Relaxed structures: MgCd3S4

In MgCd3S4, one S atom in 16 was replaced by P, Se or Br. All runs used one cell of 32 atoms, in which the atoms and the lattice relaxed.

MgCd3S4 (P-43m), relaxed in PBE (VASP):
{"group": "P-43m", "cell": {"a": 5.87}, "sites": [["Cd", "3c", 0, 0.5, 0.5], ["Mg", "1a", 0, 0, 0], ["S", "4e", 0.2431, 0.2431, 0.2431]]}

P substituting for S in MgCd3S4 (P-43m), 1 in 16, relaxed in PBE (VASP):
{"group": "R3m", "cell": {"a": 16.601, "c": 10.195}, "sites": [["Cd", "9b", 0.081, 0.1621, 0.1666], ["Cd", "9b", 0.167, 0.0835, 0.8351], ["Cd", "18c", 0, 0.2497, 0.4979], ["Mg", "3a", 0, 0, 0.5083], ["Mg", "9b", 0.167, 0.334, 0.8327], ["P", "3a", 0, 0, 0.2612], ["S", "9b", 0.0006, 0.5003, 0.2567], ["S", "9b", 0.086, 0.172, 0.9137], ["S", "9b", 0.1637, 0.0818, 0.5834], ["S", "18c", 0.0851, 0.4144, 0.9132]]}

Se substituting for S in MgCd3S4 (P-43m), 1 in 16, relaxed in PBE (VASP):
{"group": "R3m", "cell": {"a": 16.648, "c": 10.2}, "sites": [["Cd", "9b", 0.0859, 0.1719, 0.1636], ["Cd", "9b", 0.1672, 0.0836, 0.8347], ["Cd", "18c", 0.0007, 0.2499, 0.4994], ["Mg", "3a", 0, 0, 0.5106], ["Mg", "9b", 0.1669, 0.3339, 0.8327], ["S", "9b", 0.0002, 0.5001, 0.2571], ["S", "9b", 0.086, 0.172, 0.9123], ["S", "9b", 0.1632, 0.0816, 0.5829], ["S", "18c", 0.0844, 0.4131, 0.9143], ["Se", "3a", 0, 0, 0.2573]]}

Br substituting for S in MgCd3S4 (P-43m), 1 in 16, relaxed in PBE (VASP):
{"group": "R3m", "cell": {"a": 16.74, "c": 10.278}, "sites": [["Br", "3a", 0, 0, 0.2587], ["Cd", "9b", 0.0945, 0.1891, 0.1559], ["Cd", "9b", 0.1679, 0.0839, 0.8332], ["Cd", "18c", 0.0016, 0.2505, 0.5018], ["Mg", "3a", 0, 0, 0.5202], ["Mg", "9b", 0.1669, 0.3338, 0.8311], ["S", "9b", 0.0858, 0.1717, 0.9104], ["S", "9b", 0.1633, 0.0816, 0.582], ["S", "9b", 0.1669, 0.3339, 0.5908], ["S", "18c", 0.0848, 0.4123, 0.9167]]}
